Ag2RhCu (P4mm)

Ag2RhCu was modelled from Ir2RhCu (P4mm) by replacing Ir by Ag.

Method
r2SCAN: meta-GGA DFT (our DFT code), gave the structure
HSE06: hybrid DFT (our DFT code), at the r2SCAN geometry
PBEsol: plane-wave DFT (our DFT code), relaxed for itself

Computing times, on virtual CPUs of a shared AMD EPYC server
Method | k-points | One run
r2SCAN (our DFT code) | 13×13×5 | 74 s on 1 CPU
PBEsol (our DFT code) | 13×13×5 | 40 s on 1 CPU
r2SCAN+SOC (VASP) | 13×13×5 | not given
MS1 (VASP) | 13×13×5 | not given
TPSS (VASP) | 13×13×5 | not given
HSE06 (our DFT code) | 11×11×4 | 70 s on 6 CPUs
One run is the wall time to compute the 4-atom cell from scratch, at fixed geometry with those k-points, plus any analysis of its bands, orbitals and charges, which differs between methods.

r2SCAN tends to overstate a metal's moments. The plasma energy is the unscreened one, from the bands' slopes on the Fermi surface, which was sampled on a fine grid of its own, and not on the k-mesh. It is not the plasmon's energy, which is shifted by transitions between bands. Among metals that have been measured, Drude fits to optical data mostly come within 10% of such values for simple and noble metals. They are up to about 40% lower for transition metals and their compounds, and lower still for strongly correlated ones. The mean over directions is a root mean square. HSE06 tends to make a metal's bands too wide and its moments too large, so a GGA is often nearer to measurement. Bulk Ag2RhCu was computed with parallel spins. At its relaxed geometry under PBEsol, the lower of two antiparallel starts ends within 15 meV per magnetic atom, so the true order is left open. That test may not hold for r2SCAN, which finds much larger moments.

Structure
Tetragonal, P4mm (No. 99), with a = 2.787 Å, c = 7.694 Å
Cu 1b (1/2, 1/2, 0.235)
Rh 1a (0, 0, 0.021)
Ag 1a (0, 0, 0.474), 1b (1/2, 1/2, 0.755)

Properties
Property | r2SCAN | HSE06 | PBEsol
Formation energy (eV/atom) | 0.135 | n/a | 0.147
Spin moment per atom (μB) | 0.18 | 0.22 | 0.08
Volume per atom (Å³) | 14.95 | n/a | 14.54
Drude plasma energy (mean over directions), in eV | 5.89 | n/a | 5.25

It has no band gap in r2SCAN, and the states at the Fermi level are mainly Rh d. It has none in HSE06 either.

Stability
At 0 K, PBEsol finds no imaginary vibration at the zone centre. In r2SCAN it is unstable against its elements.